Relaxed structures: CaZnGeAs2

In CaZnGeAs2, every As atom was replaced by Sb or Bi. Each began in the structure of CaZnGeAs2, and the atoms and the lattice relaxed within its symmetry.

CaZnGeAs2 (P-6m2), unstable to distortion according to a learned potential, relaxed in rev-vdW-DF2 (Quantum ESPRESSO):
{"group": "P-6m2", "cell": {"a": 4.063, "c": 17.376}, "sites": [["As", "2h", "1/3", "2/3", 0.1627], ["As", "2i", "2/3", "1/3", 0.3802], ["Ca", "2g", 0, 0, 0.2701], ["Ge", "2i", "2/3", "1/3", 0.0911], ["Zn", "2h", "1/3", "2/3", 0.4106]]}

CaZnGeAs2 (P-6m2), unstable to distortion according to a learned potential, relaxed in LDA (CP2K):
{"group": "P-6m2", "cell": {"a": 3.978, "c": 16.799}, "sites": [["As", "2h", "1/3", "2/3", 0.1613], ["As", "2i", "2/3", "1/3", 0.3827], ["Ca", "2g", 0, 0, 0.2755], ["Ge", "2i", "2/3", "1/3", 0.0895], ["Zn", "2h", "1/3", "2/3", 0.4199]]}

CaZnGeSb2 (P-6m2), unstable to distortion according to a learned potential, relaxed in rev-vdW-DF2 (Quantum ESPRESSO):
{"group": "P-6m2", "cell": {"a": 4.323, "c": 17.617}, "sites": [["Ca", "2g", 0, 0, 0.273], ["Ge", "2i", "2/3", "1/3", 0.0803], ["Sb", "2h", "1/3", "2/3", 0.1535], ["Sb", "2i", "2/3", "1/3", 0.3814], ["Zn", "2h", "1/3", "2/3", 0.4239]]}

CaZnGeSb2 (P-6m2), unstable to distortion according to a learned potential, relaxed in LDA (CP2K):
{"group": "P-6m2", "cell": {"a": 4.25, "c": 17.304}, "sites": [["Ca", "2g", 0, 0, 0.2751], ["Ge", "2i", "2/3", "1/3", 0.0792], ["Sb", "2h", "1/3", "2/3", 0.1522], ["Sb", "2i", "2/3", "1/3", 0.3823], ["Zn", "2h", "1/3", "2/3", 0.4255]]}

CaZnGeBi2 (P-6m2), unstable to distortion according to a learned potential, relaxed in rev-vdW-DF2 (Quantum ESPRESSO):
{"group": "P-6m2", "cell": {"a": 4.451, "c": 17.765}, "sites": [["Bi", "2h", "1/3", "2/3", 0.1517], ["Bi", "2i", "2/3", "1/3", 0.3785], ["Ca", "2g", 0, 0, 0.2708], ["Ge", "2i", "2/3", "1/3", 0.0771], ["Zn", "2h", "1/3", "2/3", 0.4277]]}

CaZnGeBi2 (P-6m2), unstable to distortion according to a learned potential, relaxed in LDA (CP2K):
{"group": "P-6m2", "cell": {"a": 4.37, "c": 17.451}, "sites": [["Bi", "2h", "1/3", "2/3", 0.1505], ["Bi", "2i", "2/3", "1/3", 0.3798], ["Ca", "2g", 0, 0, 0.273], ["Ge", "2i", "2/3", "1/3", 0.0763], ["Zn", "2h", "1/3", "2/3", 0.4281]]}

CaZnGeSb2 (P-6m2), held on the lattice of CaZnGeAs2, relaxed in r2SCAN+rVV10 (VASP):
{"group": "P-6m2", "cell": {"a": 4.031, "c": 17.684}, "sites": [["Ca", "2g", 0, 0, 0.2726], ["Ge", "2i", "2/3", "1/3", 0.0755], ["Sb", "2h", "1/3", "2/3", 0.1497], ["Sb", "2i", "2/3", "1/3", 0.3806], ["Zn", "2h", "1/3", "2/3", 0.4322]]}

CaZnGeSb2 (P-6m2), held on the lattice of CaZnGeAs2, relaxed in rev-vdW-DF2 (Quantum ESPRESSO):
{"group": "P-6m2", "cell": {"a": 4.062, "c": 17.358}, "sites": [["Ca", "2g", 0, 0, 0.2721], ["Ge", "2i", "2/3", "1/3", 0.0765], ["Sb", "2h", "1/3", "2/3", 0.1525], ["Sb", "2i", "2/3", "1/3", 0.3795], ["Zn", "2h", "1/3", "2/3", 0.4308]]}

CaZnGeSb2 (P-6m2), held on the lattice of CaZnGeAs2, relaxed in LDA (CP2K):
{"group": "P-6m2", "cell": {"a": 3.978, "c": 16.803}, "sites": [["Ca", "2g", 0, 0, 0.2731], ["Ge", "2i", "2/3", "1/3", 0.0758], ["Sb", "2h", "1/3", "2/3", 0.1518], ["Sb", "2i", "2/3", "1/3", 0.3798], ["Zn", "2h", "1/3", "2/3", 0.4303]]}
